Relaxed structures: AlB3N4

Hydrostatic pressure was applied to AlB3N4. The atoms and the lattice relaxed at each pressure.

AlB3N4 (Imm2), at 3 GPa, relaxed in PBE+D3(BJ):
{"group": "Imm2", "cell": {"a": 2.63, "b": 11.909, "c": 4.695}, "sites": [["Al", "2b", 0, 0.5, 0.6665], ["B", "2a", 0, 0, 0.671], ["B", "4d", 0, 0.2505, 0.994], ["N", "2a", 0, 0, 0.3809], ["N", "2b", 0, 0.5, 0.3058], ["N", "4d", 0, 0.2528, 0.6606]]}

AlB3N4 (Imm2), at 4.5 GPa, relaxed in PBE+D3(BJ):
{"group": "Imm2", "cell": {"a": 2.626, "b": 11.644, "c": 4.691}, "sites": [["Al", "2b", 0, 0.5, 0.6665], ["B", "2a", 0, 0, 0.6712], ["B", "4d", 0, 0.2506, 0.9938], ["N", "2a", 0, 0, 0.3811], ["N", "2b", 0, 0.5, 0.3059], ["N", "4d", 0, 0.2532, 0.6605]]}
